Relaxed structures: Ga2TeSe

In strained Ga2TeSe, one Se atom in 7 was replaced by P, Cl or Bi. All runs used one cell of 28 atoms, in which the atoms and the lattice normal to the strained plane relaxed.

Ga2TeSe (R3m), under -1.2% of biaxial strain in the (0001) plane (on the ordered crystal's own axes), relaxed in rev-vdW-DF2 (VASP):
{"group": "R3m", "cell": {"a": 3.913, "c": 24.809}, "sites": [["Ga", "3a", 0, 0, 0.8968], ["Ga", "3a", 0, 0, 0.9955], ["Se", "3a", 0, 0, 0.3746], ["Te", "3a", 0, 0, 0.1754]]}

P substituting for Se in Ga2TeSe (R3m), under -1.2% of biaxial strain in the (0001) plane (on the ordered crystal's own axes), 1 in 7, relaxed in rev-vdW-DF2 (VASP):
{"group": "R3", "cell": {"a": 10.353, "c": 24.208}, "sites": [["Ga", "3a", 0, 0, 0.3234], ["Ga", "3a", 0, 0, 0.4243], ["Ga", "9b", 0.0477, 0.2381, 0.9901], ["Ga", "9b", 0.0486, 0.2384, 0.0913], ["Ga", "9b", 0.1421, 0.7137, 0.3262], ["Ga", "9b", 0.1547, 0.7112, 0.4281], ["P", "3a", 0, 0, 0.8059], ["Se", "9b", 0.0476, 0.2379, 0.4703], ["Se", "9b", 0.1432, 0.715, 0.8036], ["Te", "3a", 0, 0, 0.6033], ["Te", "9b", 0.0495, 0.2397, 0.2685], ["Te", "9b", 0.1421, 0.7145, 0.6015]]}

Cl substituting for Se in Ga2TeSe (R3m), under -1.2% of biaxial strain in the (0001) plane (on the ordered crystal's own axes), 1 in 7, relaxed in rev-vdW-DF2 (VASP):
{"group": "R3", "cell": {"a": 10.353, "c": 24.751}, "sites": [["Cl", "3a", 0, 0, 0.7934], ["Ga", "3a", 0, 0, 0.3261], ["Ga", "3a", 0, 0, 0.4255], ["Ga", "9b", 0.0459, 0.2374, 0.0921], ["Ga", "9b", 0.0472, 0.2377, 0.9927], ["Ga", "9b", 0.1265, 0.7182, 0.4229], ["Ga", "9b", 0.1399, 0.714, 0.3236], ["Se", "9b", 0.0464, 0.2368, 0.4723], ["Se", "9b", 0.143, 0.7129, 0.8058], ["Te", "3a", 0, 0, 0.6044], ["Te", "9b", 0.0452, 0.2362, 0.2701], ["Te", "9b", 0.1452, 0.7134, 0.6028]]}

Bi substituting for Se in Ga2TeSe (R3m), under -1.2% of biaxial strain in the (0001) plane (on the ordered crystal's own axes), 1 in 7, relaxed in rev-vdW-DF2 (VASP):
{"group": "R3", "cell": {"a": 10.353, "c": 24.636}, "sites": [["Bi", "3a", 0, 0, 0.8179], ["Ga", "3a", 0, 0, 0.3221], ["Ga", "3a", 0, 0, 0.4214], ["Ga", "9b", 0.0425, 0.2361, 0.0897], ["Ga", "9b", 0.0463, 0.239, 0.9903], ["Ga", "9b", 0.1408, 0.7185, 0.4271], ["Ga", "9b", 0.1427, 0.719, 0.3269], ["Se", "9b", 0.0394, 0.2294, 0.4691], ["Se", "9b", 0.1419, 0.7067, 0.8018], ["Te", "3a", 0, 0, 0.607], ["Te", "9b", 0.0478, 0.2392, 0.2676], ["Te", "9b", 0.1401, 0.7135, 0.6033]]}
